Trigonal Ta5Nb3C8 from first principles

The starting structure is that of TaC (Fm-3m), with 3/8 of the Ta replaced by Nb in one ordered arrangement.

Method
VASP relaxed the cell in PBE, with PBE PAW potentials (C, Nb_sv, Ta_pv), a 520 eV cutoff, Gaussian smearing of 0.1 eV. A copy was also relaxed with the machine-learned potential PET-OMAD-S.

Computing times, on virtual CPUs of a shared server
Method | k-points | One run
PBE (VASP) | 11×11×11 | 3.4 min on 16 CPUs
PET-OMAD-S | n/a | under 1 s on 1 CPU
One run is the wall time to compute the 16-atom cell from scratch, at fixed geometry with those k-points, plus any analysis of its bands, orbitals and charges, which differs between methods.

The density of states is a broadened average over interpolated bands, and can be 20% or more from the value at the Fermi level itself. The formation energy's elemental references include diamond-cubic C. The k-mesh alone can make changes of about 3% in the density of states, so its trend here is hardly resolved.

Properties
Property | PBE | PET-OMAD-S
Formation energy (eV/atom) | −0.637 | −0.668
Volume per atom (Å³) | 11.24 | 10.98
Bulk modulus (GPa) | n/a | 293
Density of states within 0.4 eV of E_F (states/eV per atom) | 0.34 | n/a

It has no band gap in PBE, and the states at the Fermi level are mainly Ta d and Nb d.

Stability
At 0 K, PET-OMAD-S finds no imaginary vibration in a supercell of 64 atoms.

Structure
The crystal is trigonal, R3m (No. 160, hexagonal axes), with a = 3.168 Å, c = 62.081 Å. Its sites are C 3a (0, 0, 0.3125), 3a (0, 0, 0.9373), 3a (0, 0, 0.5625), 3a (0, 0, 0.1877), 3a (0, 0, 0.8122), 3a (0, 0, 0.4375), 3a (0, 0, 0.0625), 3a (0, 0, 0.6878); Nb 3a (0, 0, 0.0000), 3a (0, 0, 0.6250), 3a (0, 0, 0.5000); Ta 3a (0, 0, 0.2501), 3a (0, 0, 0.8749), 3a (0, 0, 0.1250), 3a (0, 0, 0.7500), 3a (0, 0, 0.3750).